Tetragonal Hf4Ta3MoNb4 from first principles

This crystal was built from HfTaNb (P4/nmm) by replacing 25% of the Ta by Mo in an ordered pattern.

How was it computed?
Structure relaxed by r2SCAN in the program VASP. Relaxed separately: PBEsol (VASP) and the machine-learned potential PET-OMat-S.

Computing times, on virtual CPUs of a shared Intel Xeon server
Method | k-points | One run
r2SCAN (VASP) | 7×7×7 | not given
r2SCAN (GPAW) | 7×7×7 | 36 min on 8 CPUs
PBEsol (VASP) | 7×7×7 | not given
TM (VASP) | 7×7×7 | not given
PET-OMat-S | n/a | under 1 s on 1 CPU
One run is the wall time to compute the 12-atom cell from scratch, at fixed geometry with those k-points, plus any analysis of its bands, orbitals and charges, which differs between methods.

The density of states is a broadened average over interpolated bands, and can be 20% or more from the value at the Fermi level itself.

Where are the atoms?
data_Hf4Ta3MoNb4
_symmetry_space_group_name_H-M 'I4mm'
_symmetry_Int_Tables_number 107
_cell_length_a 4.709
_cell_length_b 4.709
_cell_length_c 20.713
_cell_angle_alpha 90
_cell_angle_beta 90
_cell_angle_gamma 90
loop_
_atom_site_label
_atom_site_fract_x
_atom_site_fract_y
_atom_site_fract_z
Nb1 0 0 0.9594
Nb2 0 0 0.4624
Nb3 0 0.5 0.0417
Hf1 0 0 0.7984
Hf2 0 0 0.2992
Hf3 0 0.5 0.1974
Mo1 0 0 0.117
Ta1 0 0 0.6139
Ta2 0 0.5 0.3858

What does the calculation predict?
Property | r2SCAN | PBEsol | PET-OMat-S
Formation energy (eV/atom) | 0.052 | 0.043 | 0.058
Volume per atom (Å³) | 19.14 | 18.56 | 19.41
Density of states within 0.4 eV of E_F (states/eV per atom) | 1.30 | 1.35 | n/a

It has no band gap in r2SCAN, and the states at the Fermi level are mainly Hf d, Nb d and Ta d.

What is known of its stability?
At 0 K, PET-OMat-S finds almost no stiffness against one strain. In r2SCAN it is unstable against its elements.